Relaxed structures: CoAu2Ag

Biaxial strain was applied to CoAu2Ag in the (001) plane. Positive strain is tensile. Indices refer to the conventional cell of the ordered crystal (Pmm2). On the hexagonal axes of the simpler crystal in which Co and Ag aren't told apart, (001) is of the type {10-10}. The atoms and the rest of the lattice relaxed, so that the only stress is the imposed one.

CoAu2Ag (Pmm2), +0.5% biaxial strain in the (001) plane, spin-polarized, relaxed in PBE (VASP):
{"group": "Pmm2", "cell": {"a": 2.797, "b": 4.637, "c": 5.088}, "sites": [["Ag", "1a", 0, 0, 0.8258], ["Au", "1b", 0, 0.5, 0.4968], ["Au", "1d", 0.5, 0.5, 0.0124], ["Co", "1c", 0.5, 0, 0.3317]]}

CoAu2Ag (Pmm2), +1% biaxial strain in the (001) plane, spin-polarized, relaxed in PBE (VASP):
{"group": "Pmm2", "cell": {"a": 2.811, "b": 4.66, "c": 5.054}, "sites": [["Ag", "1a", 0, 0, 0.8273], ["Au", "1b", 0, 0.5, 0.4961], ["Au", "1d", 0.5, 0.5, 0.0105], ["Co", "1c", 0.5, 0, 0.3328]]}

CoAu2Ag (Pmm2), +1.5% biaxial strain in the (001) plane, spin-polarized, relaxed in PBE (VASP):
{"group": "Pmm2", "cell": {"a": 2.825, "b": 4.683, "c": 5.014}, "sites": [["Ag", "1a", 0, 0, 0.8277], ["Au", "1b", 0, 0.5, 0.4968], ["Au", "1d", 0.5, 0.5, 0.0108], ["Co", "1c", 0.5, 0, 0.3313]]}

CoAu2Ag (Pmm2), +1.5% biaxial strain in the (001) plane, other dimensions held, spin-polarized, relaxed in PBE (VASP):
{"group": "Pmm2", "cell": {"a": 2.825, "b": 4.683, "c": 5.122}, "sites": [["Ag", "1a", 0, 0, 0.8251], ["Au", "1b", 0, 0.5, 0.4976], ["Au", "1d", 0.5, 0.5, 0.0143], ["Co", "1c", 0.5, 0, 0.3297]]}
